Tetragonal ZnCdCuO3 from first principles

This crystal was modelled from MgCdSnO3 (P4mm; itself made from SnO by substitution) by replacing Mg by Zn, then replacing Sn by Cu.

Structure relaxed by r2SCAN+rVV10 in the program VASP. Relaxed separately: rev-vdW-DF2 (VASP).

Computing times, on virtual CPUs of a shared Intel Xeon server
Method | k-points | One run
r2SCAN+rVV10 (VASP) | 8×8×3 | 6.1 min on 12 CPUs
rev-vdW-DF2 (VASP) | 8×8×3 | 3.7 min on 8 CPUs
HSE06 (VASP) | 4×4×2 | 11 min on 16 CPUs
One run is the wall time to compute the 12-atom cell from scratch, at fixed geometry with those k-points, plus any analysis of its bands, orbitals and charges, which differs between methods.

A machine-learned potential finds that this structure, once disturbed, distorts and gains at least 210 meV per atom. The density of states is a broadened average over interpolated bands, and can be 20% or more from the value at the Fermi level itself. The spins were started parallel, and another order may lie lower. A review of the runs doubts the spin moment per atom and band gap from HSE06 (VASP), as a missing or small moment may come from starting with too little spin, or none.

{"space_group": "P4mm (No. 99)", "abc_angstrom": [3.929, 3.929, 9.769], "angles": [90, 90, 90], "sites": [["O", "2c", 0, 0.5, 0.014], ["O", "2c", 0, 0.5, 0.3208], ["O", "2c", 0, 0.5, 0.6662], ["Zn", "1a", 0, 0, 0.0564], ["Zn", "1b", 0.5, 0.5, 0.6159], ["Cd", "1a", 0, 0, 0.4223], ["Cd", "1b", 0.5, 0.5, 0.9165], ["Cu", "1b", 0.5, 0.5, 0.293], ["Cu", "1a", 0, 0, 0.6939]]}

Property | Method and value
Formation energy (eV/atom) | r2SCAN+rVV10 gives −0.873, rev-vdW-DF2 gives −0.804
Spin moment per atom (μB) | r2SCAN+rVV10 gives 0.02, rev-vdW-DF2 gives 0.02
Volume per atom (Å³) | r2SCAN+rVV10 gives 12.57, rev-vdW-DF2 gives 13.01
Density of states within 0.4 eV of E_F (states/eV per atom) | r2SCAN+rVV10 gives 0.28, rev-vdW-DF2 gives 0.32

It has no band gap in r2SCAN+rVV10, and the states at the Fermi level are mainly O p and Cu d.